Relaxed structures: SnPtS2Se2

In SnPtS2Se2, one Sn atom in 4 was replaced by V or Sb. All runs used one cell of 24 atoms, in which the atoms and the lattice relaxed.

V substituting for Sn in SnPtS2Se2 (P3m1), 1 in 4, spin-polarized, relaxed in PBE+D3(BJ) (VASP):
{"group": "P3m1", "cell": {"a": 7.362, "c": 10.879}, "sites": [["Pt", "1c", "2/3", "1/3", 0.8594], ["Pt", "3d", 0.1668, 0.3337, 0.8609], ["S", "1a", 0, 0, 0.7558], ["S", "1b", "1/3", "2/3", 0.5253], ["S", "3d", 0.3158, 0.1579, 0.5158], ["S", "3d", 0.5001, 0.0001, 0.7527], ["Se", "1b", "1/3", "2/3", 0.9829], ["Se", "1c", "2/3", "1/3", 0.2352], ["Se", "3d", 0.15, 0.2999, 0.2486], ["Se", "3d", 0.3343, 0.1672, 0.9814], ["Sn", "3d", 0.0062, 0.5031, 0.3822], ["V", "1a", 0, 0, 0.4167]]}

Sb substituting for Sn in SnPtS2Se2 (P3m1), 1 in 4, spin-polarized, relaxed in PBE+D3(BJ) (VASP):
{"group": "P3m1", "cell": {"a": 7.403, "c": 11.059}, "sites": [["Pt", "1c", "2/3", "1/3", 0.8619], ["Pt", "3d", 0.1665, 0.3331, 0.8613], ["S", "1a", 0, 0, 0.7563], ["S", "1b", "1/3", "2/3", 0.5218], ["S", "3d", 0.3403, 0.1701, 0.5243], ["S", "3d", 0.5002, 0.0005, 0.7566], ["Sb", "1a", 0, 0, 0.3865], ["Se", "1b", "1/3", "2/3", 0.9792], ["Se", "1c", "2/3", "1/3", 0.2419], ["Se", "3d", 0.17, 0.34, 0.2389], ["Se", "3d", 0.333, 0.1665, 0.9795], ["Sn", "3d", 0.5004, 0.0009, 0.3901]]}
